Relaxed structures: InGaAl4N6

The amount of S in InGaAl4N6 was varied, by putting it in place of one N atom (site 5 of 6) in cells of 36, 24 and 12 atoms. In each cell the atoms and the lattice relaxed.

S substituting for N (site 5 of 6) in InGaAl4N6 (Cm), 5.56% S, relaxed in PBE (VASP):
36
Lattice="7.7639 -0.0223 0 1.5476 -5.7999 -4.8449 -1.5476 5.7999 -4.8449" pbc="T T T"
N 6.734 -0.262 -8.063
Ga 5.365 1.212 -8.09
N 2.009 -0.78 -8.045
Al 0.627 0.635 -8.047
In 2.718 2.364 -6.697
N 7.755 -2.73 -6.463
N 4.625 -1.863 -6.463
Al 6.428 -1.29 -6.458
Al 3.195 -0.644 -6.457
N 4.275 0.939 -6.461
Al -0.461 3.238 -6.476
N 0.693 1.677 -6.446
N 5.76 -4.784 -4.845
N 2.25 -4.124 -4.845
In 4.275 -3.186 -4.845
Al 1.058 -2.556 -4.845
N 2.064 -0.815 -4.845
N 6.727 -0.282 -4.845
Al 0.649 0.589 -4.845
Ga 5.376 1.213 -4.845
N 6.276 3.07 -4.845
S 3.033 3.859 -4.845
Al 5.154 4.592 -4.845
Al 1.385 5.403 -4.845
N 7.755 -2.73 -3.227
N 4.625 -1.863 -3.227
Al 6.428 -1.29 -3.232
Al 3.195 -0.644 -3.233
N 4.275 0.939 -3.228
N 0.693 1.677 -3.244
Al -0.461 3.238 -3.213
In 2.718 2.364 -2.993
N 2.009 -0.78 -1.645
N 6.734 -0.262 -1.627
Al 0.627 0.635 -1.643
Ga 5.365 1.212 -1.599

S substituting for N (site 5 of 6) in InGaAl4N6 (Cm), 8.33% S, spin-polarized, relaxed in PBE (VASP):
24
Lattice="1.5706 -5.8366 1.6206 0.0013 0.0001 6.4813 -7.8259 0.036 3.239" pbc="T T T"
N -1.034 -0.247 1.628
Ga -0.837 -4.604 3.234
N -0.019 -2.714 3.241
Al -1.348 -1.264 3.248
N -3.156 -1.801 3.262
Al -4.597 -0.608 3.251
In -3.536 -3.463 4.621
N -5.798 -0.737 4.848
N -1.929 -4.864 4.871
N -5.606 -4.106 4.882
Al -6.741 -2.534 4.884
N -1.014 -0.232 4.85
S -3.178 -1.945 6.446
Al -5.63 -5.161 6.48
Ga -0.839 -4.586 6.486
N 0.067 -2.723 6.484
Al -1.054 -1.19 6.475
Al -4.835 -0.416 6.489
N -1.962 -4.841 8.089
N -5.586 -4.111 8.074
Al -6.74 -2.545 8.079
N -5.792 -0.774 8.125
In -3.539 -3.369 8.326
Al -5.608 -5.15 9.718

S substituting for N (site 5 of 6) in InGaAl4N6 (Cm), 16.7% S, spin-polarized, relaxed in PBE (VASP):
12
Lattice="0 0 -3.2228 1.665 -5.9737 1.6114 -8.1276 0.0832 0" pbc="T T T"
N -1.91 -4.987 -1.611
N -5.888 -4.127 -1.611
In -3.697 -3.67 -1.611
Al -6.999 -2.556 -1.611
N -6.079 -0.728 -1.611
N -1.001 -0.235 -1.611
Al -5.829 -5.188 0
Ga -0.802 -4.708 0
N 0.052 -2.768 0
S -3.277 -1.868 0
Al -1.075 -1.225 0
Al -5.02 -0.395 0
